Relaxed structures from a DFT study of interstitial Cu in MgF2 (P42/mnm)

They can include metastable forms and reference structures, such as a clean host or a free molecule. Learned potentials proposed many of the starting structures, and made any amorphous part.

A periodic cell (CuF52Mg26, net moment 1 μB), relaxed in HSE06:
79
Lattice="9.2388 0 -3.0447 0 4.6194 -9.1341 4.6194 9.2388 0" pbc="T T T"
F 8.309 5.518 -10.655
Mg 6.951 6.962 -10.672
F 8.29 10.075 -10.707
Mg 11.56 11.531 -10.654
F 10.215 12.973 -10.71
F 10.159 8.392 -10.638
Mg 4.779 4.609 -9.167
F 6.089 6.032 -9.154
F 1.148 6.271 -9.228
F 3.205 7.87 -9.15
F 8.105 12.193 -9.226
Mg 9.205 4.618 -9.12
F 10.625 6.042 -9.139
F 7.847 7.848 -9.133
Mg 4.624 9.239 -9.139
Mg 9.223 9.263 -9.136
F 6.038 10.612 -9.146
F 10.632 10.644 -9.131
F 12.387 12.483 -9.102
Cu 2.32 4.621 -8.406
F 5.549 3.727 -7.585
F 8.332 5.543 -7.611
Mg 6.937 6.941 -7.6
Mg 11.54 6.931 -7.607
Mg 2.321 7.064 -7.58
F 5.534 8.336 -7.609
F 10.15 8.334 -7.615
F 3.718 10.139 -7.605
F 8.319 10.087 -7.582
F 12.959 10.16 -7.609
Mg 6.923 11.423 -7.579
Mg 11.543 11.537 -7.601
F 3.958 5.788 -7.524
F 5.281 12.702 -7.527
F 3.234 3.2 -6.083
F 7.835 3.222 -6.087
Mg 4.649 4.634 -6.067
Mg 9.224 4.63 -6.102
F 6.088 6.003 -6.057
F 10.626 6.026 -6.106
F 7.846 7.842 -6.079
Mg 4.627 9.235 -6.076
Mg 9.254 9.22 -6.08
F 10.619 10.646 -6.095
F 3.195 7.901 -6.043
F 6.051 10.579 -6.041
Mg 2.315 2.312 -4.557
Mg 6.914 2.316 -4.58
F 0.901 3.705 -4.572
F 5.53 3.713 -4.555
F 10.182 3.773 -4.62
F 3.706 5.534 -4.567
F 8.342 5.537 -4.565
Mg 6.949 6.934 -4.558
Mg 11.525 6.902 -4.58
F 5.527 8.313 -4.565
F 10.146 8.319 -4.569
F 12.879 10.116 -4.625
F 8.343 10.151 -4.564
F 6.032 1.409 -3.05
F 3.229 3.226 -3.056
F 7.856 3.203 -3.075
Mg 9.251 4.602 -3.07
F 6.013 6.021 -3.057
F 12.412 7.815 -3.076
Mg 4.619 9.226 -3.058
Mg 9.248 9.246 -3.056
Mg 13.714 9.243 -3.086
F 1.407 1.393 -3.043
Mg 4.618 4.629 -3.047
F 10.639 6.005 -3.039
F 3.213 7.826 -3.046
F 7.843 7.847 -3.039
F 3.753 0.936 -1.526
Mg 2.312 2.34 -1.546
F 5.531 3.715 -1.528
F 3.71 5.526 -1.525
Mg 6.936 6.896 -1.545
F 5.502 8.308 -1.53

A periodic cell (CuF52Mg26, charge -1), relaxed in HSE06:
79
Lattice="9.2388 0 -3.0447 0 4.6194 -9.1341 4.6194 9.2388 0" pbc="T T T"
F 8.267 10.004 -10.76
F 8.311 5.51 -10.66
Mg 6.955 6.945 -10.672
F 10.23 12.997 -10.709
F 10.181 8.393 -10.606
Mg 11.581 11.564 -10.649
F 8.254 12.015 -9.284
Mg 4.694 4.607 -9.153
F 6.082 6.011 -9.169
F 3.199 7.884 -9.153
F 6.044 10.602 -9.15
Mg 9.212 4.604 -9.137
F 10.593 6.062 -9.088
F 7.836 7.84 -9.125
Mg 4.626 9.24 -9.138
Mg 9.198 9.294 -9.143
F 10.654 10.633 -9.133
F 12.345 12.508 -9.063
Cu 2.32 4.627 -8.416
F 5.535 3.734 -7.568
F 8.325 5.539 -7.618
Mg 6.902 6.912 -7.599
Mg 2.325 7 -7.59
Mg 11.527 6.956 -7.614
F 5.542 8.347 -7.605
F 10.134 8.36 -7.61
F 3.714 10.141 -7.611
F 8.287 10.081 -7.562
F 12.959 10.174 -7.61
Mg 6.93 11.499 -7.593
Mg 11.518 11.544 -7.595
F 5.146 12.578 -7.471
F 4.101 5.944 -7.436
F 7.84 3.218 -6.083
Mg 9.22 4.647 -6.113
Mg 4.629 4.655 -6.072
F 10.614 6.053 -6.113
F 7.842 7.826 -6.078
Mg 4.623 9.245 -6.084
Mg 9.229 9.222 -6.082
F 10.61 10.645 -6.09
F 3.264 3.179 -6.021
F 6.149 5.959 -6.012
F 3.171 7.932 -6.034
F 6.066 10.57 -6.036
F 10.227 3.825 -4.67
Mg 6.922 2.311 -4.583
F 0.899 3.703 -4.567
F 5.53 3.713 -4.553
Mg 11.528 6.907 -4.58
F 5.523 8.303 -4.575
F 10.139 8.315 -4.579
F 8.338 10.133 -4.554
F 12.869 10.092 -4.635
Mg 2.312 2.302 -4.548
F 8.368 5.534 -4.55
F 3.704 5.551 -4.55
Mg 6.965 6.925 -4.54
F 6.042 1.409 -3.068
F 3.226 3.228 -3.056
F 7.846 3.2 -3.086
Mg 9.296 4.55 -3.075
F 6.023 6.013 -3.053
F 3.194 7.836 -3.058
F 12.406 7.841 -3.097
Mg 4.609 9.221 -3.068
Mg 9.269 9.244 -3.055
Mg 13.791 9.24 -3.082
F 1.398 1.386 -3.044
Mg 4.622 4.624 -3.047
F 10.649 6.012 -3.029
F 7.858 7.845 -3.038
F 3.791 0.983 -1.595
F 5.471 8.257 -1.596
Mg 2.305 2.321 -1.529
F 5.53 3.706 -1.528
F 3.713 5.532 -1.529
Mg 6.962 6.897 -1.526
F 1.008 1.811 -0.152

A periodic cell (CuF52Mg26, charge +3, net moment 2 μB), relaxed in DD-RSH-CAM:
79
Lattice="9.2388 0 -3.0447 0 4.6194 -9.1341 4.6194 9.2388 0" pbc="T T T"
F 10.139 8.412 -10.66
F 10.216 13 -10.732
Mg 6.965 7.143 -10.567
F 8.304 10.068 -10.631
Mg 11.546 11.396 -10.645
F 8.271 5.595 -10.535
F 10.67 6.07 -9.187
F 12.467 12.473 -9.212
Cu 2.202 4.591 -9.136
Mg 5.006 4.596 -9.138
Mg 9.266 4.678 -9.102
F 6.032 6.147 -9.139
F 1.355 6.164 -9.143
F 3.221 7.817 -9.133
F 7.875 7.893 -9.067
Mg 4.624 9.23 -9.106
Mg 9.287 9.238 -9.089
F 6.037 10.639 -9.107
F 10.613 10.698 -9.11
F 7.897 12.366 -9.136
F 3.431 5.331 -7.914
F 1.218 3.839 -7.798
F 5.558 3.752 -7.569
F 8.319 5.555 -7.632
Mg 6.973 6.993 -7.561
F 5.562 8.367 -7.596
F 10.223 8.352 -7.595
F 3.703 10.068 -7.583
F 8.377 10.091 -7.576
F 12.964 10.134 -7.615
Mg 11.607 11.535 -7.623
Mg 2.291 7.144 -7.543
Mg 6.958 11.333 -7.517
F 3.234 3.161 -6.107
F 7.844 3.263 -6.148
Mg 9.204 4.68 -6.122
F 5.94 6.043 -6.136
F 10.63 6.034 -6.119
F 3.285 7.803 -6.063
Mg 4.651 9.213 -6.056
Mg 9.307 9.226 -6.074
F 10.641 10.701 -6.09
Mg 4.628 4.555 -6.023
F 7.868 7.83 -6.033
F 6.001 10.642 -6.035
Mg 6.92 2.461 -4.667
F 12.882 10.196 -4.674
F 0.921 3.744 -4.587
F 10.099 3.81 -4.583
F 3.682 5.484 -4.59
F 8.255 5.511 -4.574
Mg 11.516 6.806 -4.592
Mg 6.88 6.912 -4.593
Mg 2.308 2.308 -4.548
F 5.51 3.726 -4.518
Mg 2.347 6.934 -4.542
F 10.24 8.348 -4.536
F 5.552 8.357 -4.516
F 8.359 10.115 -4.515
F 7.84 3.173 -3.058
Mg 9.185 4.652 -3.062
F 5.943 6.027 -3.072
Mg 9.168 9.092 -3.109
Mg 4.626 9.274 -3.061
Mg 7.836 0.252 -3.034
F 6.197 1.271 -3.009
F 1.419 1.439 -2.975
F 3.254 3.187 -3.045
Mg 4.569 4.643 -3.04
F 10.581 6.012 -3.039
F 7.822 7.736 -3.001
F 12.406 7.681 -3.035
F 3.296 7.794 -2.965
Mg 2.247 2.544 -1.569
Mg 6.899 6.704 -1.585
F 5.527 3.768 -1.528
F 3.678 5.458 -1.493
F 3.445 0.684 -1.251
F 5.824 8.449 -1.326

A periodic cell (CuF52Mg26, charge +2, net moment 1 μB), relaxed in DD-RSH-CAM:
79
Lattice="9.2388 0 -3.0447 0 4.6194 -9.1341 4.6194 9.2388 0" pbc="T T T"
Mg 6.93 7.025 -10.653
F 10.143 8.394 -10.65
F 10.187 12.949 -10.699
F 8.27 5.535 -10.599
F 8.314 10.088 -10.648
Mg 11.526 11.458 -10.646
F 10.664 6.047 -9.182
F 12.441 12.466 -9.161
Cu 2.3 4.623 -9.134
Mg 4.998 4.604 -9.149
Mg 9.238 4.65 -9.1
F 1.284 6.142 -9.124
F 6.068 6.116 -9.127
F 3.193 7.825 -9.127
F 7.851 7.866 -9.128
Mg 4.609 9.242 -9.127
Mg 9.254 9.234 -9.104
F 6.025 10.658 -9.127
F 10.617 10.669 -9.105
F 7.934 12.342 -9.135
F 3.572 5.416 -7.826
F 0.953 3.795 -7.74
F 5.568 3.743 -7.574
F 8.318 5.542 -7.616
Mg 6.965 6.992 -7.591
F 10.173 8.332 -7.602
F 5.538 8.376 -7.609
F 3.699 10.102 -7.594
F 8.331 10.089 -7.584
F 12.954 10.14 -7.608
Mg 11.579 11.529 -7.59
Mg 2.298 7.112 -7.537
Mg 6.914 11.366 -7.537
F 3.18 3.199 -6.144
F 7.828 3.211 -6.08
Mg 4.616 4.59 -6.061
Mg 9.19 4.646 -6.097
F 10.622 6.023 -6.103
F 5.959 6.058 -6.129
F 3.252 7.823 -6.053
F 7.834 7.841 -6.062
Mg 4.627 9.224 -6.063
Mg 9.266 9.22 -6.068
F 10.629 10.654 -6.084
F 5.989 10.641 -6.045
Mg 2.299 2.312 -4.56
Mg 6.878 2.335 -4.574
F 0.894 3.723 -4.571
F 5.503 3.724 -4.556
F 10.126 3.778 -4.581
F 3.688 5.505 -4.593
F 8.283 5.533 -4.562
Mg 6.9 6.942 -4.585
Mg 11.492 6.873 -4.574
F 12.889 10.121 -4.59
Mg 2.317 6.923 -4.535
F 10.138 8.322 -4.549
F 5.531 8.36 -4.526
F 8.323 10.141 -4.549
F 3.228 3.224 -3.076
F 7.839 3.195 -3.06
Mg 4.59 4.641 -3.057
Mg 9.203 4.63 -3.06
F 5.966 6.041 -3.068
Mg 9.22 9.214 -3.065
Mg 4.602 9.274 -3.058
F 1.418 1.427 -2.974
F 6.017 1.398 -3.004
F 10.605 5.999 -3.036
F 12.389 7.749 -3.038
F 3.258 7.807 -2.991
F 7.793 7.817 -2.981
Mg 13.46 9.26 -3.014
Mg 2.302 2.503 -1.584
Mg 6.92 6.75 -1.583
F 5.519 3.763 -1.526
F 3.679 5.488 -1.51
F 3.646 0.832 -1.382
F 5.644 8.447 -1.298

A periodic cell (CuF52Mg26, charge +1), relaxed in DD-RSH-CAM:
79
Lattice="9.2388 0 -3.0447 0 4.6194 -9.1341 4.6194 9.2388 0" pbc="T T T"
Mg 6.938 6.996 -10.665
F 8.318 10.098 -10.674
Mg 11.537 11.495 -10.652
F 10.187 12.965 -10.683
F 8.288 5.527 -10.634
F 10.156 8.395 -10.642
F 10.667 6.037 -9.181
Cu 2.307 4.626 -9.123
Mg 4.892 4.616 -9.136
Mg 9.243 4.632 -9.131
F 6.088 6.073 -9.135
F 1.231 6.237 -9.14
F 3.204 7.849 -9.138
F 7.845 7.866 -9.139
Mg 4.618 9.246 -9.136
Mg 9.245 9.25 -9.12
F 6.033 10.643 -9.134
F 10.642 10.655 -9.117
F 8.006 12.258 -9.133
F 12.445 12.461 -9.149
F 3.723 5.525 -7.684
F 5.511 12.964 -7.68
F 5.579 3.738 -7.586
F 8.343 5.545 -7.629
Mg 11.55 6.931 -7.604
Mg 6.964 6.975 -7.601
Mg 2.31 7.062 -7.574
F 10.155 8.331 -7.612
F 5.53 8.354 -7.615
F 3.72 10.131 -7.606
F 8.332 10.092 -7.582
F 12.973 10.147 -7.606
Mg 6.936 11.426 -7.574
Mg 11.579 11.536 -7.6
F 3.191 3.215 -6.134
F 7.833 3.223 -6.087
Mg 4.618 4.63 -6.09
Mg 9.213 4.644 -6.107
F 6.018 6.048 -6.109
F 10.635 6.027 -6.109
F 7.84 7.845 -6.074
F 3.227 7.851 -6.07
Mg 4.631 9.235 -6.074
Mg 9.262 9.228 -6.075
F 6.023 10.633 -6.069
F 10.642 10.65 -6.094
Mg 2.308 2.317 -4.568
Mg 6.894 2.337 -4.581
F 0.897 3.718 -4.58
F 5.502 3.726 -4.576
F 10.143 3.779 -4.6
F 3.708 5.53 -4.587
F 8.32 5.541 -4.57
Mg 6.925 6.941 -4.578
Mg 11.51 6.897 -4.581
F 10.132 8.327 -4.553
F 12.895 10.134 -4.597
F 8.339 10.155 -4.558
F 5.528 8.342 -4.55
F 3.214 3.238 -3.067
F 7.832 3.217 -3.065
Mg 4.605 4.638 -3.063
Mg 9.229 4.622 -3.062
F 6.009 6.023 -3.066
Mg 9.231 9.241 -3.051
F 1.425 1.418 -3.004
F 6.03 1.412 -3.032
F 10.63 6.006 -3.043
F 3.219 7.824 -3.027
F 7.809 7.835 -3.003
F 12.387 7.799 -3.047
Mg 4.619 9.242 -3.047
Mg 13.582 9.257 -3.048
Mg 2.301 2.442 -1.563
Mg 6.927 6.814 -1.563
F 3.722 0.905 -1.455
F 5.516 3.741 -1.531
F 3.707 5.519 -1.523
F 5.515 8.351 -1.451

A periodic cell (CuF52Mg26, net moment 1 μB), relaxed in DD-RSH-CAM:
79
Lattice="9.2388 0 -3.0447 0 4.6194 -9.1341 4.6194 9.2388 0" pbc="T T T"
F 8.308 5.512 -10.66
Mg 6.948 6.961 -10.671
F 8.305 10.071 -10.707
Mg 11.559 11.528 -10.656
F 10.213 12.978 -10.707
F 10.158 8.397 -10.64
Mg 4.795 4.61 -9.171
F 6.098 6.034 -9.154
F 1.178 6.267 -9.238
F 8.08 12.194 -9.24
Mg 9.201 4.613 -9.121
F 10.628 6.064 -9.134
F 7.841 7.844 -9.135
F 3.201 7.871 -9.145
Mg 4.624 9.239 -9.141
Mg 9.226 9.259 -9.137
F 6.043 10.61 -9.141
F 10.639 10.645 -9.131
F 12.38 12.469 -9.102
Cu 2.318 4.62 -8.404
F 5.55 3.735 -7.592
F 8.334 5.531 -7.612
Mg 6.938 6.942 -7.6
Mg 11.541 6.932 -7.604
Mg 2.322 7.084 -7.575
F 5.529 8.345 -7.608
F 10.146 8.341 -7.611
F 3.722 10.13 -7.605
F 8.325 10.078 -7.584
F 12.962 10.15 -7.608
Mg 6.925 11.403 -7.575
Mg 11.543 11.535 -7.601
F 3.954 5.766 -7.511
F 5.281 12.724 -7.515
F 3.233 3.179 -6.078
F 7.826 3.217 -6.088
Mg 4.655 4.639 -6.07
Mg 9.226 4.632 -6.1
F 6.093 6.017 -6.057
F 10.633 6.033 -6.104
F 7.843 7.838 -6.081
Mg 4.627 9.236 -6.071
Mg 9.254 9.221 -6.079
F 10.628 10.651 -6.095
F 3.192 7.898 -6.043
F 6.054 10.583 -6.043
Mg 2.315 2.311 -4.557
Mg 6.913 2.319 -4.581
F 0.893 3.714 -4.569
F 5.526 3.724 -4.557
F 10.165 3.779 -4.619
F 3.718 5.529 -4.564
F 8.344 5.531 -4.567
Mg 6.948 6.935 -4.561
Mg 11.526 6.904 -4.581
F 5.521 8.323 -4.562
F 10.141 8.326 -4.57
F 8.348 10.141 -4.562
F 12.884 10.114 -4.621
F 6.041 1.414 -3.054
F 3.218 3.224 -3.054
F 7.844 3.201 -3.072
Mg 9.248 4.604 -3.07
F 6.027 6.022 -3.056
F 12.399 7.814 -3.076
Mg 4.619 9.229 -3.057
Mg 9.247 9.244 -3.056
Mg 13.695 9.241 -3.089
F 1.411 1.407 -3.045
Mg 4.619 4.628 -3.046
F 10.646 6.01 -3.044
F 3.205 7.823 -3.046
F 7.84 7.832 -3.044
F 3.768 0.931 -1.531
Mg 2.306 2.349 -1.546
F 5.526 3.721 -1.528
F 3.716 5.52 -1.525
Mg 6.942 6.888 -1.545
F 5.484 8.312 -1.534

A periodic cell (CuF52Mg26, charge -1), relaxed in DD-RSH-CAM:
79
Lattice="9.2388 0 -3.0447 0 4.6194 -9.1341 4.6194 9.2388 0" pbc="T T T"
F 8.287 9.999 -10.758
F 8.308 5.506 -10.661
Mg 6.95 6.944 -10.671
Mg 11.578 11.557 -10.652
F 10.227 12.998 -10.716
F 10.178 8.395 -10.613
F 8.229 12.005 -9.314
Mg 4.712 4.602 -9.164
F 6.088 6.018 -9.166
Mg 9.204 4.602 -9.131
F 10.591 6.089 -9.072
F 7.827 7.838 -9.128
F 3.201 7.883 -9.15
Mg 4.626 9.24 -9.138
Mg 9.205 9.286 -9.146
F 6.044 10.601 -9.148
F 10.654 10.638 -9.132
F 12.335 12.492 -9.065
Cu 2.319 4.628 -8.413
F 5.536 3.741 -7.575
F 8.323 5.527 -7.612
Mg 6.904 6.917 -7.598
Mg 2.334 7.023 -7.578
Mg 11.528 6.955 -7.606
F 5.534 8.354 -7.603
F 10.13 8.364 -7.604
F 3.72 10.132 -7.607
F 8.302 10.077 -7.567
F 12.959 10.162 -7.608
Mg 6.927 11.478 -7.588
Mg 11.518 11.544 -7.597
F 4.098 5.929 -7.399
F 5.143 12.601 -7.442
F 7.826 3.218 -6.084
Mg 9.223 4.647 -6.109
Mg 4.639 4.657 -6.07
F 10.623 6.057 -6.105
F 7.84 7.828 -6.08
Mg 4.624 9.244 -6.077
Mg 9.231 9.225 -6.084
F 10.621 10.652 -6.092
F 3.265 3.156 -6.008
F 6.151 5.984 -6.013
F 3.169 7.93 -6.026
F 6.068 10.574 -6.035
F 10.2 3.827 -4.664
Mg 6.923 2.313 -4.583
F 0.887 3.711 -4.561
F 5.531 3.723 -4.551
F 8.365 5.526 -4.556
Mg 11.532 6.91 -4.579
F 5.519 8.317 -4.571
F 10.139 8.325 -4.582
F 8.347 10.126 -4.558
F 12.875 10.094 -4.635
Mg 2.313 2.303 -4.549
F 3.717 5.543 -4.544
Mg 6.963 6.926 -4.547
F 1.404 1.402 -3.052
F 6.055 1.41 -3.072
F 3.216 3.227 -3.055
F 7.839 3.19 -3.082
Mg 9.287 4.554 -3.074
F 6.036 6.01 -3.057
F 3.187 7.832 -3.058
F 12.4 7.832 -3.095
Mg 4.609 9.225 -3.067
Mg 9.266 9.243 -3.061
Mg 13.769 9.241 -3.089
Mg 4.622 4.623 -3.047
F 10.659 6.011 -3.038
F 7.855 7.827 -3.05
F 3.812 0.984 -1.617
F 5.449 8.259 -1.611
Mg 2.302 2.331 -1.532
F 5.525 3.715 -1.529
F 3.719 5.523 -1.53
Mg 6.964 6.885 -1.533
F 1.038 1.808 -0.174

A periodic cell (CuF52Mg26, charge +3, atomic moments summing to 1.9 μB), relaxed in r2SCAN:
79
Lattice="9.2388 0 -3.0447 0 4.6194 -9.1341 4.6194 9.2388 0" pbc="T T T"
F 10.15 8.407 -10.664
F 10.248 12.992 -10.745
Mg 6.969 7.141 -10.565
F 8.3 10.072 -10.626
Mg 11.549 11.4 -10.648
F 8.288 5.616 -10.524
F 10.671 6.051 -9.18
F 12.479 12.477 -9.215
Cu 2.153 4.595 -9.136
Mg 4.987 4.576 -9.14
Mg 9.268 4.667 -9.1
F 6.012 6.145 -9.139
F 1.267 6.208 -9.136
F 3.243 7.788 -9.131
F 7.885 7.899 -9.06
Mg 4.621 9.224 -9.108
Mg 9.293 9.239 -9.09
F 6.012 10.646 -9.11
F 10.597 10.705 -9.109
F 7.934 12.342 -9.141
F 3.455 5.358 -7.874
F 1.14 3.795 -7.756
F 5.564 3.733 -7.561
F 8.311 5.554 -7.632
Mg 6.975 6.99 -7.564
F 5.574 8.365 -7.597
F 10.237 8.351 -7.593
F 3.691 10.056 -7.578
F 8.375 10.101 -7.578
F 12.953 10.135 -7.616
Mg 11.604 11.54 -7.623
Mg 2.304 7.126 -7.536
Mg 6.943 11.334 -7.523
F 7.853 3.271 -6.15
F 3.224 3.181 -6.124
Mg 9.209 4.677 -6.117
F 5.929 6.048 -6.14
F 10.619 6.034 -6.118
F 3.306 7.792 -6.052
Mg 4.651 9.209 -6.056
Mg 9.31 9.228 -6.073
F 10.636 10.693 -6.086
Mg 4.618 4.57 -6.036
F 7.885 7.838 -6.03
F 5.98 10.645 -6.031
Mg 6.92 2.463 -4.664
F 12.899 10.219 -4.681
Mg 2.312 2.308 -4.553
F 0.93 3.731 -4.578
F 10.11 3.799 -4.582
F 3.665 5.488 -4.591
F 8.249 5.514 -4.573
Mg 11.519 6.81 -4.588
Mg 6.885 6.918 -4.591
F 5.509 3.729 -4.522
Mg 2.347 6.934 -4.539
F 5.567 8.358 -4.517
F 10.269 8.364 -4.525
F 8.357 10.137 -4.528
F 3.275 3.176 -3.054
F 7.855 3.173 -3.059
Mg 9.186 4.649 -3.06
F 5.925 6.036 -3.084
Mg 9.176 9.136 -3.097
Mg 4.627 9.272 -3.06
Mg 7.867 0.242 -3.032
F 6.184 1.281 -3.006
F 1.427 1.415 -2.977
Mg 4.564 4.643 -3.045
F 10.569 6.021 -3.041
F 12.479 7.652 -3.037
F 3.309 7.794 -2.96
F 7.827 7.759 -2.991
Mg 2.264 2.523 -1.574
Mg 6.886 6.709 -1.588
F 5.53 3.768 -1.536
F 3.662 5.448 -1.494
F 5.745 8.411 -1.366
F 3.472 0.721 -1.29
